Relaxed structures: MgF2

A uniaxial stress strained MgF2 along [110]. Positive strain is tensile. The atoms and the rest of the lattice relaxed, so that the only stress is the imposed one.

MgF2 (Fm-3m), -1% uniaxial strain along [110], relaxed in PBE (VASP):
{"group": "Immm", "cell": {"a": 3.489, "b": 3.557, "c": 4.985}, "sites": [["F", "4j", 0, 0.5, 0.2499], ["Mg", "2a", 0, 0, 0]]}

MgF2 (Fm-3m), -2% uniaxial strain along [110], relaxed in PBE (VASP):
{"group": "Immm", "cell": {"a": 3.454, "b": 3.59, "c": 4.987}, "sites": [["F", "4j", 0, 0.5, 0.2498], ["Mg", "2a", 0, 0, 0]]}

MgF2 (Fm-3m), -3% uniaxial strain along [110], relaxed in PBE (VASP):
{"group": "Immm", "cell": {"a": 3.419, "b": 3.626, "c": 4.99}, "sites": [["F", "4j", 0, 0.5, 0.2497], ["Mg", "2a", 0, 0, 0]]}

MgF2 (Fm-3m), -3% uniaxial strain along [110], other dimensions held, relaxed in PBE (VASP):
{"group": "Immm", "cell": {"a": 3.419, "b": 3.525, "c": 4.985}, "sites": [["F", "4j", 0, 0.5, 0.2496], ["Mg", "2a", 0, 0, 0]]}
